Relaxed structures: Pd2Au4In3

The outermost plane of In on both faces of a (001) film of Pd2Au4In3 was replaced by Ga, Ag or Sn. The film has 27 atoms in its cell. They relaxed, at the in-plane lattice that an earlier step gave it.

A (001) film of Pd2Au4In3, about 8 Å thick (on the ordered crystal's own axes), relaxed in PBEsol:
27
Lattice="8.0509 0.0229 0 -2.211 7.7414 0 0 0 20.3967" pbc="T T F"
Au 2.945 2.168 6.702
In 5.348 3.453 6.834
Au 5.16 0.666 7.106
Pd -0.521 1.943 7.709
In 5.178 6.981 7.736
Au -0.855 5.107 8.001
Pd 1.78 0.22 8.154
In 1.668 6.282 8.201
Au 1.445 3.528 8.544
Au 3.884 4.85 8.992
In 3.545 1.933 9.532
Au 6.009 3.128 9.716
Pd 5.701 0.201 9.904
In 0.26 1.183 10.198
Pd 5.859 6.161 10.493
Au 0.534 7.245 10.68
In 0.07 4.547 10.865
Au 2.778 5.681 11.404
Au 2.184 2.971 11.853
Pd 6.965 2.399 12.243
In 4.769 3.95 12.195
Au 4.34 1.2 12.395
Pd 1.207 0.643 12.688
In 4.467 7.515 12.661
Au -1.595 5.747 13.291
In 1.03 6.701 13.563
Au 0.462 4.035 13.695

A (001) film of Pd2Au4In3, about 8 Å thick (on the ordered crystal's own axes), relaxed in r2SCAN:
27
Lattice="8.0509 0.0229 0 -2.211 7.7414 0 0 0 20.3967" pbc="T T F"
Au 2.952 2.15 6.616
In 5.327 3.451 6.79
Au 5.177 0.63 6.95
Pd 7.49 1.973 7.706
In 5.186 6.982 7.683
Au -0.849 5.114 7.869
Pd 1.774 0.251 8.149
In 1.653 6.296 8.101
Au 1.443 3.528 8.475
Au 3.865 4.892 8.961
In 3.526 1.968 9.554
Au 5.984 3.175 9.738
Pd 5.68 0.193 9.847
In 0.237 1.152 10.198
Pd 5.857 6.138 10.55
Au 0.587 7.234 10.659
In 0.109 4.538 10.843
Au 2.824 5.675 11.436
Au 2.186 2.97 11.922
Pd 6.996 2.402 12.248
In 4.786 3.939 12.295
Au 4.345 1.207 12.528
Pd 1.225 0.607 12.691
In 4.466 7.524 12.714
Au -1.635 5.754 13.447
In 1.034 6.68 13.607
Au 0.443 4.037 13.78

A (001) film of Pd2Au4In3, about 8 Å thick (on the ordered crystal's own axes), with Ga for the outermost In, relaxed in PBEsol:
27
Lattice="8.0509 0.0229 0 -2.211 7.7414 0 0 0 19.9954" pbc="T T F"
Au 3.106 2.338 6.544
Au 5.161 0.657 6.912
Ga 5.389 3.344 6.956
Pd 7.467 2.014 7.546
In 5.199 7.012 7.532
Au -0.928 5.069 7.765
Pd 1.796 0.321 7.883
In 1.61 6.266 7.888
Au 1.428 3.537 8.304
Au 3.866 4.87 8.756
In 3.498 1.932 9.386
Au 5.952 3.099 9.617
Pd 5.659 0.157 9.69
In 0.227 1.139 9.998
Pd 5.829 6.108 10.306
Au 0.522 7.183 10.378
In 0.082 4.501 10.609
Au 2.803 5.67 11.239
Au 2.198 2.958 11.691
Pd 7.057 2.442 12.112
In 4.769 3.889 12.108
Au 4.324 1.119 12.23
Pd 1.271 0.596 12.449
In 4.491 7.545 12.463
Ga 0.914 6.71 13.039
Au -1.604 5.746 13.084
Au 0.581 4.237 13.452

A (001) film of Pd2Au4In3, about 8 Å thick (on the ordered crystal's own axes), with Ga for the outermost In, relaxed in r2SCAN:
27
Lattice="8.0509 0.0229 0 -2.211 7.7414 0 0 0 19.9954" pbc="T T F"
Au 3.115 2.327 6.478
Au 5.183 0.629 6.768
Ga 5.367 3.344 6.949
Pd 7.442 2.02 7.539
In 5.21 7.006 7.466
Au -0.916 5.071 7.61
In 1.597 6.282 7.791
Pd 1.786 0.344 7.884
Au 1.431 3.544 8.251
Au 3.856 4.917 8.732
In 3.475 1.953 9.412
Pd 5.644 0.146 9.626
Au 5.924 3.131 9.634
In 0.197 1.098 9.998
Pd 5.821 6.091 10.37
Au 0.561 7.164 10.362
In 0.108 4.485 10.583
Au 2.85 5.673 11.263
Au 2.204 2.963 11.745
Pd 7.082 2.44 12.112
In 4.789 3.881 12.204
Au 4.322 1.131 12.386
Pd 1.284 0.573 12.456
In 4.482 7.554 12.53
Ga 0.92 6.688 13.047
Au -1.637 5.759 13.227
Au 0.568 4.243 13.518

A (001) film of Pd2Au4In3, about 8 Å thick (on the ordered crystal's own axes), with Ag for the outermost In, relaxed in PBEsol:
27
Lattice="8.0509 0.0229 0 -2.211 7.7414 0 0 0 19.9954" pbc="T T F"
Au 2.92 2.031 6.531
Ag 5.246 3.5 6.812
Au 5.223 0.724 6.897
Pd -0.494 1.932 7.525
In 5.165 6.934 7.505
Au -0.816 5.081 7.836
Pd 1.732 0.168 8.021
In 1.692 6.334 7.973
Au 1.463 3.556 8.275
Au 3.864 4.881 8.8
In 3.557 1.974 9.3
Au 6.039 3.149 9.498
Pd 5.693 0.21 9.745
In 0.248 1.167 9.998
Pd 5.869 6.155 10.25
Au 0.547 7.28 10.497
In 0.105 4.57 10.695
Au 2.814 5.671 11.196
Au 2.206 2.997 11.72
Pd 6.928 2.338 11.975
In 4.812 3.988 12.022
Au 4.304 1.23 12.16
Pd 1.189 0.666 12.471
In 4.426 7.49 12.49
Au -1.557 5.823 13.098
Ag 1.104 6.616 13.184
Au 0.337 3.973 13.465

A (001) film of Pd2Au4In3, about 8 Å thick (on the ordered crystal's own axes), with Ag for the outermost In, relaxed in r2SCAN:
27
Lattice="8.0509 0.0229 0 -2.211 7.7414 0 0 0 19.9954" pbc="T T F"
Au 2.935 1.999 6.432
Au 5.252 0.685 6.711
Ag 5.229 3.501 6.761
In 5.19 6.933 7.425
Pd -0.536 1.932 7.531
Au -0.809 5.084 7.74
In 1.68 6.348 7.845
Pd 1.734 0.204 8.017
Au 1.467 3.554 8.182
Au 3.844 4.934 8.765
In 3.535 2.011 9.303
Au 6.007 3.204 9.523
Pd 5.662 0.195 9.684
In 0.209 1.115 9.998
Pd 5.864 6.122 10.312
Au 0.609 7.265 10.472
In 0.148 4.559 10.692
Au 2.87 5.667 11.231
Au 2.204 3 11.814
Pd 6.962 2.35 11.979
In 4.829 3.98 12.15
Au 4.305 1.238 12.255
Pd 1.201 0.626 12.464
In 4.417 7.514 12.571
Ag 1.11 6.6 13.235
Au -1.603 5.841 13.284
Au 0.303 3.979 13.563

A (001) film of Pd2Au4In3, about 8 Å thick (on the ordered crystal's own axes), with Sn for the outermost In, relaxed in PBEsol:
27
Lattice="8.0509 0.0229 0 -2.211 7.7414 0 0 0 19.9954" pbc="T T F"
Au 2.914 2.182 6.539
Sn 5.357 3.449 6.663
Au 5.16 0.67 6.941
Pd -0.485 1.949 7.457
In 5.198 6.989 7.498
Au -0.84 5.106 7.801
Pd 1.792 0.203 7.975
In 1.681 6.269 8.005
Au 1.448 3.524 8.406
Au 3.896 4.845 8.792
In 3.554 1.888 9.334
Au 6.003 3.09 9.485
Pd 5.727 0.196 9.723
In 0.267 1.192 9.998
Pd 5.847 6.184 10.273
Au 0.5 7.229 10.511
In 0.024 4.544 10.661
Au 2.771 5.692 11.204
Au 2.18 2.973 11.59
Pd 6.944 2.406 12.021
In 4.753 3.958 11.99
Au 4.335 1.214 12.194
Pd 1.203 0.68 12.538
In 4.469 7.537 12.497
Au -1.591 5.749 13.055
Sn 1.024 6.709 13.333
Au 0.484 4.01 13.457

A (001) film of Pd2Au4In3, about 8 Å thick (on the ordered crystal's own axes), with Sn for the outermost In, relaxed in r2SCAN:
27
Lattice="8.0509 0.0229 0 -2.211 7.7414 0 0 0 19.9954" pbc="T T F"
Au 2.916 2.18 6.477
Sn 5.338 3.447 6.622
Au 5.165 0.633 6.809
Pd -0.52 1.955 7.437
In 5.211 6.992 7.439
Au -0.828 5.112 7.659
In 1.663 6.276 7.929
Pd 1.788 0.226 7.974
Au 1.44 3.52 8.367
Au 3.884 4.89 8.757
In 3.549 1.91 9.348
Au 5.984 3.135 9.487
Pd 5.711 0.184 9.665
In 0.249 1.168 9.998
Pd 5.84 6.165 10.331
Au 0.549 7.223 10.508
In 0.046 4.544 10.647
Au 2.817 5.693 11.238
Au 2.178 2.965 11.628
Pd 6.968 2.408 12.021
In 4.765 3.943 12.067
Au 4.337 1.227 12.336
Pd 1.218 0.648 12.559
In 4.468 7.55 12.556
Au -1.628 5.742 13.187
Sn 1.027 6.689 13.374
Au 0.482 4.011 13.518
